Relaxed structures: Co8Si

Films of Co8Si with (110) faces were cut to different thicknesses. Each has the bulk's composition, and bare surfaces. The in-plane lattice was held at the bulk's, and all atoms relaxed.

Co8Si (I4/mmm), spin-polarized, relaxed in PBEsol:
{"group": "I4/mmm", "cell": {"a": 7.337, "c": 3.462}, "sites": [["Co", "8h", 0.1686, 0.1686, 0.5], ["Co", "8i", 0, 0.3365, 0], ["Si", "2a", 0, 0, 0]]}

The (110) surface of Co8Si (I4/mmm), 5.2 Å film, spin-polarized, relaxed in r2SCAN:
9
Lattice="3.5204 0 0 -1.7602 5.2679 0 0 0 16.4993" pbc="T T F"
Co 1.76 1.735 6.535
Co 0 3.533 6.535
Co 0 0 6.584
Si 1.76 0 8.25
Co 0 1.779 8.25
Co 1.76 3.489 8.25
Co 0 0 9.915
Co 1.76 1.735 9.965
Co 0 3.533 9.965

The (110) surface of Co8Si (I4/mmm), 5.2 Å film, spin-polarized, relaxed in PBEsol:
9
Lattice="3.4619 0 0 -1.7309 5.1883 0 0 0 16.4993" pbc="T T F"
Co 1.731 1.713 6.534
Co 0 3.475 6.534
Co 0 0 6.596
Si 1.731 0 8.25
Co 0 1.771 8.25
Co 1.731 3.417 8.25
Co 0 0 9.904
Co 1.731 1.713 9.965
Co 0 3.475 9.965

The (110) surface of Co8Si (I4/mmm), 10.4 Å film, spin-polarized, relaxed in r2SCAN:
18
Lattice="3.5204 0 0 -1.7602 5.2679 0 0 0 21.6877" pbc="T T F"
Co 0 0 6.53
Co 1.76 1.739 6.503
Co 0 3.529 6.503
Si 1.76 0 8.223
Co 0 1.776 8.204
Co 1.76 3.492 8.204
Co 0 0 9.961
Co 1.76 1.767 9.986
Co 0 3.501 9.986
Co 1.76 0 11.727
Co 0 1.767 11.701
Co 1.76 3.501 11.701
Si 0 0 13.465
Co 1.76 1.776 13.484
Co 0 3.492 13.484
Co 1.76 0 15.157
Co 0 1.739 15.184
Co 1.76 3.529 15.184

The (110) surface of Co8Si (I4/mmm), 10.4 Å film, spin-polarized, relaxed in PBEsol:
18
Lattice="3.4619 0 0 -1.7309 5.1883 0 0 0 21.6877" pbc="T T F"
Co 0 0 6.579
Co 1.731 1.702 6.558
Co 0 3.486 6.558
Co 0 1.755 8.22
Co 1.731 3.433 8.22
Si 1.731 0 8.295
Co 0 0 10
Co 1.731 1.747 10.004
Co 0 3.442 10.004
Co 1.731 0 11.687
Co 0 1.747 11.684
Co 1.731 3.442 11.684
Si 0 0 13.393
Co 1.731 1.755 13.468
Co 0 3.433 13.468
Co 1.731 0 15.109
Co 0 1.702 15.13
Co 1.731 3.486 15.13

The (110) surface of Co8Si (I4/mmm), 15.6 Å film, spin-polarized, relaxed in r2SCAN:
27
Lattice="3.5204 0 0 -1.7602 5.2679 0 0 0 26.8761" pbc="T T F"
Co 0 0 6.495
Co 1.76 1.739 6.471
Co 0 3.529 6.471
Si 1.76 0 8.187
Co 0 1.776 8.168
Co 1.76 3.491 8.168
Co 0 0 9.926
Co 1.76 1.769 9.949
Co 0 3.499 9.949
Co 1.76 0 11.677
Co 0 1.769 11.667
Co 1.76 3.499 11.667
Si 0 0 13.438
Co 1.76 1.772 13.438
Co 0 3.495 13.438
Co 1.76 0 15.199
Co 0 1.769 15.209
Co 1.76 3.499 15.209
Co 1.76 1.769 16.927
Co 0 3.499 16.927
Co 0 0 16.95
Si 1.76 0 18.689
Co 0 1.776 18.708
Co 1.76 3.491 18.708
Co 0 0 20.381
Co 1.76 1.739 20.406
Co 0 3.529 20.406

The (110) surface of Co8Si (I4/mmm), 15.6 Å film, spin-polarized, relaxed in PBEsol:
27
Lattice="3.4619 0 0 -1.7309 5.1883 0 0 0 26.8761" pbc="T T F"
Co 0 0 6.578
Co 1.731 1.702 6.557
Co 0 3.487 6.557
Co 0 1.756 8.219
Co 1.731 3.433 8.219
Si 1.731 0 8.291
Co 0 0 10
Co 1.731 1.748 10.002
Co 0 3.441 10.002
Co 1.731 0 11.689
Co 0 1.745 11.689
Co 1.731 3.443 11.689
Si 0 0 13.438
Co 1.731 1.749 13.438
Co 0 3.439 13.438
Co 1.731 0 15.187
Co 0 1.745 15.187
Co 1.731 3.443 15.187
Co 0 0 16.876
Co 1.731 1.748 16.875
Co 0 3.441 16.875
Si 1.731 0 18.586
Co 0 1.756 18.657
Co 1.731 3.433 18.657
Co 0 0 20.298
Co 1.731 1.702 20.319
Co 0 3.487 20.319

The (110) surface of Co8Si (I4/mmm), 20.8 Å film, spin-polarized, relaxed in r2SCAN:
36
Lattice="3.5204 0 0 -1.7602 5.2679 0 0 0 32.0645" pbc="T T F"
Co 0 0 6.45
Co 1.76 1.739 6.426
Co 0 3.529 6.426
Si 1.76 0 8.143
Co 0 1.777 8.125
Co 1.76 3.491 8.125
Co 0 0 9.884
Co 1.76 1.769 9.906
Co 0 3.499 9.906
Co 1.76 0 11.633
Co 0 1.769 11.626
Co 1.76 3.499 11.626
Si 0 0 13.398
Co 1.76 1.771 13.398
Co 0 3.497 13.398
Co 1.76 0 15.164
Co 0 1.77 15.169
Co 1.76 3.498 15.169
Co 0 0 16.9
Co 1.76 1.77 16.895
Co 0 3.498 16.895
Si 1.76 0 18.667
Co 0 1.771 18.667
Co 1.76 3.497 18.667
Co 0 0 20.431
Co 1.76 1.769 20.439
Co 0 3.499 20.439
Co 1.76 0 22.18
Co 0 1.769 22.159
Co 1.76 3.499 22.159
Si 0 0 23.922
Co 1.76 1.777 23.939
Co 0 3.491 23.939
Co 1.76 0 25.615
Co 0 1.739 25.638
Co 1.76 3.529 25.638

The (110) surface of Co8Si (I4/mmm), 20.8 Å film, spin-polarized, relaxed in PBEsol:
36
Lattice="3.4619 0 0 -1.7309 5.1883 0 0 0 32.0645" pbc="T T F"
Co 0 0 6.58
Co 1.731 1.701 6.557
Co 0 3.487 6.557
Co 0 1.756 8.219
Co 1.731 3.432 8.219
Si 1.731 0 8.291
Co 0 0 10
Co 1.731 1.747 10.002
Co 0 3.441 10.002
Co 1.731 0 11.688
Co 0 1.745 11.688
Co 1.731 3.443 11.688
Si 0 0 13.434
Co 1.731 1.749 13.439
Co 0 3.439 13.439
Co 1.731 0 15.187
Co 0 1.747 15.183
Co 1.731 3.442 15.183
Co 0 0 16.878
Co 1.731 1.747 16.881
Co 0 3.442 16.881
Si 1.731 0 18.63
Co 0 1.749 18.625
Co 1.731 3.439 18.625
Co 0 0 20.376
Co 1.731 1.745 20.376
Co 0 3.443 20.376
Co 1.731 0 22.064
Co 0 1.747 22.063
Co 1.731 3.441 22.063
Si 0 0 23.773
Co 1.731 1.756 23.845
Co 0 3.432 23.845
Co 1.731 0 25.485
Co 0 1.701 25.508
Co 1.731 3.487 25.508
